Relaxed structures: Pb3SnZr2O9

In Pb3SnZr2O9 at 12 GPa, every Pb atom was replaced by Ge or Sr. Each began in the structure of Pb3SnZr2O9, and the atoms and the lattice relaxed at 12 GPa within its symmetry.

Pb3SnZr2O9 (Cmmm), at 12 GPa, relaxed in revTPSS (VASP):
{"group": "Cmmm", "cell": {"a": 5.723, "b": 17.241, "c": 4.034}, "sites": [["O", "2d", 0, 0, 0.5], ["O", "4e", 0.25, 0.25, 0], ["O", "4j", 0, 0.3466, 0.5], ["O", "8p", 0.2419, 0.0833, 0], ["Pb", "2c", 0, 0.5, 0.5], ["Pb", "4j", 0, 0.1553, 0.5], ["Sn", "2a", 0, 0, 0], ["Zr", "4i", 0, 0.3322, 0]]}

Ge3SnZr2O9 (Cmmm), at 12 GPa, relaxed in r2SCAN (VASP):
{"group": "Cmmm", "cell": {"a": 5.766, "b": 17.002, "c": 3.896}, "sites": [["Ge", "2c", 0, 0.5, 0.5], ["Ge", "4j", 0, 0.1358, 0.5], ["O", "2d", 0, 0, 0.5], ["O", "4e", 0.25, 0.25, 0], ["O", "4j", 0, 0.3668, 0.5], ["O", "8p", 0.2267, 0.0864, 0], ["Sn", "2a", 0, 0, 0], ["Zr", "4i", 0, 0.3299, 0]]}

Ge3SnZr2O9 (Cmmm), at 12 GPa, relaxed in PBEsol (VASP):
{"group": "Cmmm", "cell": {"a": 5.725, "b": 16.99, "c": 3.879}, "sites": [["Ge", "2c", 0, 0.5, 0.5], ["Ge", "4j", 0, 0.1369, 0.5], ["O", "2d", 0, 0, 0.5], ["O", "4e", 0.25, 0.25, 0], ["O", "4j", 0, 0.3666, 0.5], ["O", "8p", 0.2276, 0.0868, 0], ["Sn", "2a", 0, 0, 0], ["Zr", "4i", 0, 0.3301, 0]]}

Sr3SnZr2O9 (Cmmm), at 12 GPa, relaxed in r2SCAN (VASP):
{"group": "Cmmm", "cell": {"a": 5.702, "b": 17.106, "c": 4.048}, "sites": [["O", "2d", 0, 0, 0.5], ["O", "4e", 0.25, 0.25, 0], ["O", "4j", 0, 0.3349, 0.5], ["O", "8p", 0.2466, 0.0823, 0], ["Sn", "2a", 0, 0, 0], ["Sr", "2c", 0, 0.5, 0.5], ["Sr", "4j", 0, 0.1648, 0.5], ["Zr", "4i", 0, 0.3342, 0]]}

Sr3SnZr2O9 (Cmmm), at 12 GPa, relaxed in PBEsol (VASP):
{"group": "Cmmm", "cell": {"a": 5.681, "b": 17.041, "c": 4.036}, "sites": [["O", "2d", 0, 0, 0.5], ["O", "4e", 0.25, 0.25, 0], ["O", "4j", 0, 0.3341, 0.5], ["O", "8p", 0.2473, 0.0825, 0], ["Sn", "2a", 0, 0, 0], ["Sr", "2c", 0, 0.5, 0.5], ["Sr", "4j", 0, 0.1654, 0.5], ["Zr", "4i", 0, 0.3342, 0]]}

Sr3SnZr2O9 (Cmmm), at 12 GPa, relaxed in revTPSS (VASP):
{"group": "Cmmm", "cell": {"a": 5.714, "b": 17.142, "c": 4.058}, "sites": [["O", "2d", 0, 0, 0.5], ["O", "4e", 0.25, 0.25, 0], ["O", "4j", 0, 0.3346, 0.5], ["O", "8p", 0.247, 0.0825, 0], ["Sn", "2a", 0, 0, 0], ["Sr", "2c", 0, 0.5, 0.5], ["Sr", "4j", 0, 0.165, 0.5], ["Zr", "4i", 0, 0.3342, 0]]}
